Relaxed structures: Sc4Pt2PdAg

In Sc4Pt2PdAg, one Sc atom in 16 (8-fold site) was replaced by Zr or Hf. All runs used one cell of 32 atoms, in which the atoms and the lattice relaxed.

Sc4Pt2PdAg (R-3m), relaxed in HSE06:
{"group": "R-3m", "cell": {"a": 4.69, "c": 23.001}, "sites": [["Ag", "3b", 0, 0, 0.5], ["Pd", "3a", 0, 0, 0], ["Pt", "6c", 0, 0, 0.2498], ["Sc", "6c", 0, 0, 0.1226], ["Sc", "6c", 0, 0, 0.3729]]}

Sc4Pt2PdAg (R-3m), relaxed in HISS:
{"group": "R-3m", "cell": {"a": 4.687, "c": 22.994}, "sites": [["Ag", "3b", 0, 0, 0.5], ["Pd", "3a", 0, 0, 0], ["Pt", "6c", 0, 0, 0.2498], ["Sc", "6c", 0, 0, 0.1227], ["Sc", "6c", 0, 0, 0.373]]}

Zr substituting for Sc (8-fold site) in Sc4Pt2PdAg (R-3m), 1 in 16, relaxed in r2SCAN:
{"group": "R3m", "cell": {"a": 9.385, "c": 22.962}, "sites": [["Ag", "3a", 0, 0, 0.5008], ["Ag", "9b", 0.1691, 0.3382, 0.8328], ["Pd", "3a", 0, 0, 0.0006], ["Pd", "9b", 0.1694, 0.3388, 0.3329], ["Pt", "3a", 0, 0, 0.2495], ["Pt", "3a", 0, 0, 0.7539], ["Pt", "9b", 0.1669, 0.3339, 0.0839], ["Pt", "9b", 0.171, 0.3419, 0.5821], ["Sc", "3a", 0, 0, 0.1224], ["Sc", "3a", 0, 0, 0.373], ["Sc", "3a", 0, 0, 0.6275], ["Sc", "9b", 0.0017, 0.5009, 0.1224], ["Sc", "9b", 0.1668, 0.3336, 0.7062], ["Sc", "9b", 0.167, 0.334, 0.2108], ["Sc", "9b", 0.1681, 0.3362, 0.9609], ["Zr", "3a", 0, 0, 0.8768]]}

Zr substituting for Sc (8-fold site) in Sc4Pt2PdAg (R-3m), 1 in 16, relaxed in PBEsol:
{"group": "R3m", "cell": {"a": 9.307, "c": 22.773}, "sites": [["Ag", "3a", 0, 0, 0.5006], ["Ag", "9b", 0.1688, 0.3376, 0.8328], ["Pd", "3a", 0, 0, 0.0006], ["Pd", "9b", 0.168, 0.336, 0.3331], ["Pt", "3a", 0, 0, 0.2492], ["Pt", "3a", 0, 0, 0.7533], ["Pt", "9b", 0.0004, 0.5002, 0.7505], ["Pt", "9b", 0.1699, 0.3398, 0.5823], ["Sc", "3a", 0, 0, 0.1225], ["Sc", "3a", 0, 0, 0.373], ["Sc", "3a", 0, 0, 0.6275], ["Sc", "9b", 0.0016, 0.5008, 0.1225], ["Sc", "9b", 0.1667, 0.3333, 0.7062], ["Sc", "9b", 0.167, 0.334, 0.2107], ["Sc", "9b", 0.168, 0.3359, 0.9607], ["Zr", "3a", 0, 0, 0.8769]]}

Zr substituting for Sc (8-fold site) in Sc4Pt2PdAg (R-3m), 1 in 16, relaxed in HSE06:
{"group": "R3m", "cell": {"a": 9.398, "c": 23.005}, "sites": [["Ag", "3a", 0, 0, 0.5007], ["Ag", "9b", 0.1686, 0.3372, 0.8328], ["Pd", "3a", 0, 0, 0], ["Pd", "9b", 0.1692, 0.3383, 0.3329], ["Pt", "3a", 0, 0, 0.2498], ["Pt", "3a", 0, 0, 0.7538], ["Pt", "9b", 0.1668, 0.3335, 0.0837], ["Pt", "9b", 0.1711, 0.3423, 0.5824], ["Sc", "3a", 0, 0, 0.1223], ["Sc", "3a", 0, 0, 0.3729], ["Sc", "3a", 0, 0, 0.6275], ["Sc", "9b", 0.0015, 0.5007, 0.1224], ["Sc", "9b", 0.1669, 0.3338, 0.2108], ["Sc", "9b", 0.1669, 0.3338, 0.7062], ["Sc", "9b", 0.1679, 0.3358, 0.9608], ["Zr", "3a", 0, 0, 0.8768]]}

Hf substituting for Sc (8-fold site) in Sc4Pt2PdAg (R-3m), 1 in 16, relaxed in r2SCAN:
{"group": "R3m", "cell": {"a": 9.381, "c": 22.943}, "sites": [["Ag", "3a", 0, 0, 0.5009], ["Ag", "9b", 0.168, 0.3361, 0.8331], ["Hf", "3a", 0, 0, 0.8768], ["Pd", "3a", 0, 0, 0.9993], ["Pd", "9b", 0.17, 0.34, 0.3329], ["Pt", "3a", 0, 0, 0.2493], ["Pt", "3a", 0, 0, 0.7548], ["Pt", "9b", 0.0001, 0.5, 0.7507], ["Pt", "9b", 0.1724, 0.3449, 0.5817], ["Sc", "3a", 0, 0, 0.1225], ["Sc", "3a", 0, 0, 0.3729], ["Sc", "3a", 0, 0, 0.6275], ["Sc", "9b", 0.0016, 0.5008, 0.1225], ["Sc", "9b", 0.1669, 0.3338, 0.7062], ["Sc", "9b", 0.167, 0.3339, 0.2108], ["Sc", "9b", 0.168, 0.336, 0.9609]]}

Hf substituting for Sc (8-fold site) in Sc4Pt2PdAg (R-3m), 1 in 16, relaxed in PBEsol:
{"group": "R3m", "cell": {"a": 9.305, "c": 22.76}, "sites": [["Ag", "3a", 0, 0, 0.5007], ["Ag", "9b", 0.1679, 0.3357, 0.8331], ["Hf", "3a", 0, 0, 0.8768], ["Pd", "3a", 0, 0, 0.9994], ["Pd", "9b", 0.169, 0.338, 0.333], ["Pt", "3a", 0, 0, 0.2491], ["Pt", "3a", 0, 0, 0.7542], ["Pt", "9b", 0.0008, 0.5004, 0.7506], ["Pt", "9b", 0.1715, 0.3431, 0.582], ["Sc", "3a", 0, 0, 0.1226], ["Sc", "3a", 0, 0, 0.3729], ["Sc", "3a", 0, 0, 0.6274], ["Sc", "9b", 0.0016, 0.5008, 0.1225], ["Sc", "9b", 0.1668, 0.3335, 0.7063], ["Sc", "9b", 0.167, 0.334, 0.2107], ["Sc", "9b", 0.168, 0.336, 0.9608]]}

Hf substituting for Sc (8-fold site) in Sc4Pt2PdAg (R-3m), 1 in 16, relaxed in HSE06:
{"group": "R3m", "cell": {"a": 9.395, "c": 22.993}, "sites": [["Ag", "3a", 0, 0, 0.5008], ["Ag", "9b", 0.1678, 0.3357, 0.8331], ["Hf", "3a", 0, 0, 0.8769], ["Pd", "3a", 0, 0, 0.9991], ["Pd", "9b", 0.1696, 0.3392, 0.3329], ["Pt", "3a", 0, 0, 0.2496], ["Pt", "3a", 0, 0, 0.7543], ["Pt", "9b", 0.0003, 0.5002, 0.7504], ["Pt", "9b", 0.172, 0.3439, 0.5822], ["Sc", "3a", 0, 0, 0.1224], ["Sc", "3a", 0, 0, 0.3729], ["Sc", "3a", 0, 0, 0.6275], ["Sc", "9b", 0.0013, 0.5007, 0.1224], ["Sc", "9b", 0.1669, 0.3338, 0.2108], ["Sc", "9b", 0.1669, 0.3339, 0.7063], ["Sc", "9b", 0.1678, 0.3357, 0.9608]]}

Hf substituting for Sc (8-fold site) in Sc4Pt2PdAg (R-3m), 1 in 16, relaxed in HISS:
{"group": "R3m", "cell": {"a": 9.389, "c": 22.98}, "sites": [["Ag", "3a", 0, 0, 0.5007], ["Ag", "9b", 0.1676, 0.3352, 0.8331], ["Hf", "3a", 0, 0, 0.8769], ["Pd", "3a", 0, 0, 0.9989], ["Pd", "9b", 0.1694, 0.3388, 0.3329], ["Pt", "3a", 0, 0, 0.2498], ["Pt", "3a", 0, 0, 0.7541], ["Pt", "9b", 0.0002, 0.5001, 0.7504], ["Pt", "9b", 0.1717, 0.3433, 0.5822], ["Sc", "3a", 0, 0, 0.1225], ["Sc", "3a", 0, 0, 0.373], ["Sc", "3a", 0, 0, 0.6275], ["Sc", "9b", 0.0011, 0.5006, 0.1225], ["Sc", "9b", 0.1668, 0.3336, 0.2107], ["Sc", "9b", 0.167, 0.3339, 0.7063], ["Sc", "9b", 0.1677, 0.3354, 0.9607]]}
